Monoclinic Sr5Sn2 from first principles

The starting structure is a calculated one from the Alexandria database (agm003288328).

Method
r2SCAN: meta-GGA DFT (VASP), gave the structure
PBEsol: plane-wave DFT (GPAW), relaxed for itself
PET-OMat-S: machine-learned potential, relaxed for itself
BEEF-vdW: plane-wave DFT (VASP), at the r2SCAN geometry

Computing times, on virtual CPUs of a shared Intel Xeon server
Method | k-points | One run
r2SCAN (VASP) | 5×5×4 | not given
PBEsol (GPAW) | 5×5×4 | 6.9 min on 8 CPUs
BEEF-vdW (VASP) | 5×5×4 | not given
PET-OMat-S | n/a | under 1 s on 1 CPU
One run is the wall time to compute the 14-atom cell from scratch, at fixed geometry with those k-points, plus any analysis of its bands, orbitals and charges, which differs between methods.

BEEF-vdW is a GGA with nonlocal correlation for dispersion forces, fitted with surface chemistry in mind. The density of states is a broadened average over interpolated bands, and can be 20% or more from the value at the Fermi level itself.

Properties
Property | Method and value
Formation energy (eV/atom) | r2SCAN gives −0.597, PBEsol gives −0.509, PET-OMat-S gives −0.492
Volume per atom (Å³) | r2SCAN gives 42.37, PBEsol gives 40.66, PET-OMat-S gives 42.87
Bulk modulus (GPa) | PET-OMat-S gives 20
Density of states within 0.4 eV of E_F (states/eV per atom) | r2SCAN gives 0.46, PBEsol gives 0.63, BEEF-vdW gives 0.57

It has no band gap in r2SCAN, and the states at the Fermi level are mainly Sr d and Sn p.

Stability
At 0 K, PET-OMat-S finds no imaginary vibration in a supercell of 28 atoms.

Structure
data_Sr5Sn2
_symmetry_space_group_name_H-M 'C2/c'
_symmetry_Int_Tables_number 15
_cell_length_a 18.166
_cell_length_b 7.713
_cell_length_c 8.505
_cell_angle_alpha 90
_cell_angle_beta 95.47
_cell_angle_gamma 90
loop_
_atom_site_label
_atom_site_fract_x
_atom_site_fract_y
_atom_site_fract_z
Sr1 0 0.0601 0.25
Sr2 0.4107 0.1345 0.0702
Sr3 0.2238 0.0529 0.3111
Sn1 0.1062 0.2257 0.5589